Relaxed structures: MnFeCo2Ni4

In MnFeCo2Ni4, every Ni atom was replaced by Pd or Pt. Each began in the structure of MnFeCo2Ni4, and the atoms and the lattice relaxed within its symmetry.

MnFeCo2Ni4 (Pmm2), spin-polarized, relaxed in PBEsol (VASP):
{"group": "Pmm2", "cell": {"a": 3.494, "b": 3.5, "c": 6.98}, "sites": [["Co", "1c", 0.5, 0, 0.7433], ["Co", "1d", 0.5, 0.5, 0.5013], ["Fe", "1a", 0, 0, 0.502], ["Mn", "1a", 0, 0, 0.9988], ["Ni", "1b", 0, 0.5, 0.2534], ["Ni", "1b", 0, 0.5, 0.7485], ["Ni", "1c", 0.5, 0, 0.2531], ["Ni", "1d", 0.5, 0.5, 0.9995]]}

MnFeCo2Pd4 (Pmm2), spin-polarized, relaxed in PBEsol (VASP):
{"group": "Pmm2", "cell": {"a": 3.732, "b": 3.799, "c": 7.402}, "sites": [["Co", "1b", 0, 0.5, 0.2756], ["Co", "1d", 0.5, 0.5, 0.4892], ["Fe", "1a", 0, 0, 0.4923], ["Mn", "1a", 0, 0, 0.0054], ["Pd", "1b", 0, 0.5, 0.7353], ["Pd", "1c", 0.5, 0, 0.2605], ["Pd", "1c", 0.5, 0, 0.7352], ["Pd", "1d", 0.5, 0.5, 0.0064]]}

MnFeCo2Pt4 (Pmm2), spin-polarized, relaxed in PBEsol (VASP):
{"group": "Pmm2", "cell": {"a": 3.768, "b": 3.785, "c": 7.448}, "sites": [["Co", "1b", 0, 0.5, 0.269], ["Co", "1d", 0.5, 0.5, 0.4918], ["Fe", "1a", 0, 0, 0.4911], ["Mn", "1a", 0, 0, 0.0066], ["Pt", "1b", 0, 0.5, 0.7353], ["Pt", "1c", 0.5, 0, 0.2624], ["Pt", "1c", 0.5, 0, 0.7368], ["Pt", "1d", 0.5, 0.5, 0.0071]]}

MnFeCo2Pd4 (Pmm2), held on the lattice of MnFeCo2Ni4, spin-polarized, relaxed in PBEsol (VASP):
{"group": "Pmm2", "cell": {"a": 3.494, "b": 3.5, "c": 6.98}, "sites": [["Co", "1c", 0.5, 0, 0.7336], ["Co", "1d", 0.5, 0.5, 0.5085], ["Fe", "1a", 0, 0, 0.5097], ["Mn", "1a", 0, 0, 0.9917], ["Pd", "1b", 0, 0.5, 0.2617], ["Pd", "1b", 0, 0.5, 0.7402], ["Pd", "1c", 0.5, 0, 0.2613], ["Pd", "1d", 0.5, 0.5, 0.9933]]}
